Relaxed structures: ScTi2Co3

In ScTi2Co3, a fraction x of the Sc atoms was replaced by Lu. Every composition used one cell of 12 atoms with 2 of these sites, and the atoms and the lattice relaxed.

ScTi2Co3 (P4/mmm), relaxed in r2SCAN:
{"group": "P4/mmm", "cell": {"a": 2.941, "c": 9.445}, "sites": [["Co", "1d", 0.5, 0.5, 0.5], ["Co", "2h", 0.5, 0.5, 0.1986], ["Sc", "1a", 0, 0, 0], ["Ti", "2g", 0, 0, 0.339]]}

ScTi2Co3 (P4/mmm), relaxed in PBEsol:
{"group": "P4/mmm", "cell": {"a": 2.939, "c": 9.249}, "sites": [["Co", "1d", 0.5, 0.5, 0.5], ["Co", "2h", 0.5, 0.5, 0.1942], ["Sc", "1a", 0, 0, 0], ["Ti", "2g", 0, 0, 0.3382]]}

ScTi2Co3 (P4/mmm), relaxed in r2SCAN+rVV10:
{"group": "P4/mmm", "cell": {"a": 2.933, "c": 9.41}, "sites": [["Co", "1d", 0.5, 0.5, 0.5], ["Co", "2h", 0.5, 0.5, 0.198], ["Sc", "1a", 0, 0, 0], ["Ti", "2g", 0, 0, 0.3389]]}

ScTi2Co3 (P4/mmm), relaxed in HSE06:
{"group": "P4/mmm", "cell": {"a": 2.919, "c": 9.557}, "sites": [["Co", "1d", 0.5, 0.5, 0.5], ["Co", "2h", 0.5, 0.5, 0.2038], ["Sc", "1a", 0, 0, 0], ["Ti", "2g", 0, 0, 0.3383]]}

ScTi2Co3 (P4/mmm), relaxed in HISS:
{"group": "P4/mmm", "cell": {"a": 2.911, "c": 9.536}, "sites": [["Co", "1d", 0.5, 0.5, 0.5], ["Co", "2h", 0.5, 0.5, 0.2037], ["Sc", "1a", 0, 0, 0], ["Ti", "2g", 0, 0, 0.3368]]}

LuScTi4Co6 (I4/mmm), spin-polarized, relaxed in PBEsol:
{"group": "I4/mmm", "cell": {"a": 4.169, "c": 18.805}, "sites": [["Co", "4d", 0, 0.5, 0.25], ["Co", "8g", 0, 0.5, 0.1009], ["Lu", "2a", 0, 0, 0], ["Sc", "2b", 0, 0, 0.5], ["Ti", "4e", 0, 0, 0.1707], ["Ti", "4e", 0, 0, 0.3301]]}

LuScTi4Co6 (I4/mmm), spin-polarized, relaxed in r2SCAN+rVV10:
{"group": "I4/mmm", "cell": {"a": 4.288, "c": 18.55}, "sites": [["Co", "4d", 0, 0.5, 0.25], ["Co", "8g", 0, 0.5, 0.0973], ["Lu", "2a", 0, 0, 0], ["Sc", "2b", 0, 0, 0.5], ["Ti", "4e", 0, 0, 0.17], ["Ti", "4e", 0, 0, 0.331]]}

LuTi2Co3 (P4/mmm), spin-polarized, relaxed in r2SCAN:
{"group": "P4/mmm", "cell": {"a": 3.062, "c": 9.381}, "sites": [["Co", "1d", 0.5, 0.5, 0.5], ["Co", "2h", 0.5, 0.5, 0.1993], ["Lu", "1a", 0, 0, 0], ["Ti", "2g", 0, 0, 0.3409]]}

LuTi2Co3 (P4/mmm), spin-polarized, relaxed in PBEsol:
{"group": "P4/mmm", "cell": {"a": 2.964, "c": 9.48}, "sites": [["Co", "1d", 0.5, 0.5, 0.5], ["Co", "2h", 0.5, 0.5, 0.2069], ["Lu", "1a", 0, 0, 0], ["Ti", "2g", 0, 0, 0.3423]]}

LuTi2Co3 (P4/mmm), spin-polarized, relaxed in r2SCAN+rVV10:
{"group": "P4/mmm", "cell": {"a": 3.049, "c": 9.349}, "sites": [["Co", "1d", 0.5, 0.5, 0.5], ["Co", "2h", 0.5, 0.5, 0.199], ["Lu", "1a", 0, 0, 0], ["Ti", "2g", 0, 0, 0.3408]]}
